Relaxed structures: Pb

The crystal structure of Pb was changed from fcc to hcp or bcc. The composition was held, and the atoms and the lattice relaxed within each structure's symmetry.

Pb (P63/mmc), relaxed in LDA (GPAW):
{"group": "P6_3/mmc", "cell": {"a": 3.397, "c": 5.765}, "sites": [["Pb", "2c", "1/3", "2/3", 0.25]]}

Pb (P63/mmc), relaxed in r2SCAN (VASP):
{"group": "P6_3/mmc", "cell": {"a": 3.471, "c": 5.908}, "sites": [["Pb", "2c", "1/3", "2/3", 0.25]]}

Pb (Im-3m), unstable to distortion according to a learned potential, relaxed in LDA (GPAW):
{"group": "Im-3m", "cell": {"a": 3.854}, "sites": [["Pb", "2a", 0, 0, 0]]}
